Relaxed structures: CuAlSe2

In CuAlSe2, one Al atom in 10 was replaced by Ru, Pd or Ir. All runs used one cell of 40 atoms, in which the atoms and the lattice relaxed.

Ru substituting for Al in CuAlSe2 (I-42d), 1 in 10, spin-polarized, relaxed in r2SCAN:
{"group": "I-4", "cell": {"a": 12.438, "c": 11.154}, "sites": [["Al", "2c", 0, 0.5, 0.25], ["Al", "8g", 0.1009, 0.302, 0.9996], ["Al", "8g", 0.1009, 0.8004, 0.7535], ["Cu", "2a", 0, 0, 0], ["Cu", "2d", 0, 0.5, 0.75], ["Cu", "8g", 0.0972, 0.2934, 0.4946], ["Cu", "8g", 0.0987, 0.7988, 0.2469], ["Ru", "2b", 0, 0, 0.5], ["Se", "8g", 0.0481, 0.1467, 0.369], ["Se", "8g", 0.0496, 0.6522, 0.6258], ["Se", "8g", 0.0501, 0.1521, 0.8771], ["Se", "8g", 0.0507, 0.6477, 0.1231], ["Se", "8g", 0.2483, 0.7509, 0.3765]]}

Ru substituting for Al in CuAlSe2 (I-42d), 1 in 10, spin-polarized, relaxed in PBEsol:
{"group": "I-4", "cell": {"a": 12.391, "c": 11.05}, "sites": [["Al", "2c", 0, 0.5, 0.25], ["Al", "8g", 0.101, 0.3001, 0.9988], ["Al", "8g", 0.1015, 0.8013, 0.7509], ["Cu", "2a", 0, 0, 0], ["Cu", "2d", 0, 0.5, 0.75], ["Cu", "8g", 0.0979, 0.2981, 0.4959], ["Cu", "8g", 0.0981, 0.7992, 0.2508], ["Ru", "2b", 0, 0, 0.5], ["Se", "8g", 0.0478, 0.1493, 0.3753], ["Se", "8g", 0.0485, 0.6503, 0.6255], ["Se", "8g", 0.0509, 0.1488, 0.8747], ["Se", "8g", 0.051, 0.6506, 0.1247], ["Se", "8g", 0.2471, 0.2486, 0.6232]]}

Pd substituting for Al in CuAlSe2 (I-42d), 1 in 10, spin-polarized, relaxed in r2SCAN:
{"group": "I-4", "cell": {"a": 12.499, "c": 11.091}, "sites": [["Al", "2c", 0, 0.5, 0.25], ["Al", "8g", 0.1021, 0.3003, 0.9985], ["Al", "8g", 0.1023, 0.8014, 0.7517], ["Cu", "2a", 0, 0, 0], ["Cu", "2d", 0, 0.5, 0.75], ["Cu", "8g", 0.0975, 0.2973, 0.4949], ["Cu", "8g", 0.0977, 0.7978, 0.2489], ["Pd", "2b", 0, 0, 0.5], ["Se", "8g", 0.0483, 0.6487, 0.1231], ["Se", "8g", 0.0498, 0.1512, 0.8752], ["Se", "8g", 0.0504, 0.1527, 0.3689], ["Se", "8g", 0.0505, 0.6517, 0.626], ["Se", "8g", 0.2478, 0.2489, 0.6227]]}

Pd substituting for Al in CuAlSe2 (I-42d), 1 in 10, spin-polarized, relaxed in PBEsol:
{"group": "I-4", "cell": {"a": 12.411, "c": 11.052}, "sites": [["Al", "2c", 0, 0.5, 0.25], ["Al", "8g", 0.1019, 0.3, 0.9983], ["Al", "8g", 0.1025, 0.8022, 0.7511], ["Cu", "2a", 0, 0, 0], ["Cu", "2d", 0, 0.5, 0.75], ["Cu", "8g", 0.0975, 0.2978, 0.4961], ["Cu", "8g", 0.0978, 0.7976, 0.2493], ["Pd", "2b", 0, 0, 0.5], ["Se", "8g", 0.0486, 0.1531, 0.3713], ["Se", "8g", 0.0487, 0.6508, 0.6262], ["Se", "8g", 0.0507, 0.6498, 0.1231], ["Se", "8g", 0.051, 0.1487, 0.8746], ["Se", "8g", 0.2461, 0.2479, 0.6229]]}

Ir substituting for Al in CuAlSe2 (I-42d), 1 in 10, spin-polarized, relaxed in r2SCAN:
{"group": "I-4", "cell": {"a": 12.503, "c": 11.055}, "sites": [["Al", "2c", 0, 0.5, 0.25], ["Al", "8g", 0.1014, 0.8009, 0.7506], ["Al", "8g", 0.1014, 0.2998, 0.9988], ["Cu", "2a", 0, 0, 0], ["Cu", "2d", 0, 0.5, 0.75], ["Cu", "8g", 0.0975, 0.799, 0.2504], ["Cu", "8g", 0.0988, 0.2991, 0.4964], ["Ir", "2b", 0, 0, 0.5], ["Se", "8g", 0.0483, 0.6495, 0.1243], ["Se", "8g", 0.0498, 0.1508, 0.8746], ["Se", "8g", 0.0501, 0.1511, 0.3734], ["Se", "8g", 0.0506, 0.6512, 0.6253], ["Se", "8g", 0.2491, 0.2496, 0.6237]]}

Ir substituting for Al in CuAlSe2 (I-42d), 1 in 10, spin-polarized, relaxed in PBEsol (doubtful):
{"group": "I-4", "cell": {"a": 12.404, "c": 11.039}, "sites": [["Al", "2c", 0, 0.5, 0.25], ["Al", "8g", 0.1013, 0.2998, 0.9985], ["Al", "8g", 0.1017, 0.8016, 0.7509], ["Cu", "2a", 0, 0, 0], ["Cu", "2d", 0, 0.5, 0.75], ["Cu", "8g", 0.0976, 0.2986, 0.4956], ["Cu", "8g", 0.0984, 0.7988, 0.2513], ["Ir", "2b", 0, 0, 0.5], ["Se", "8g", 0.0477, 0.1502, 0.3749], ["Se", "8g", 0.0487, 0.6505, 0.6256], ["Se", "8g", 0.0506, 0.6509, 0.1247], ["Se", "8g", 0.0511, 0.1485, 0.8743], ["Se", "8g", 0.2467, 0.2488, 0.6225]]}
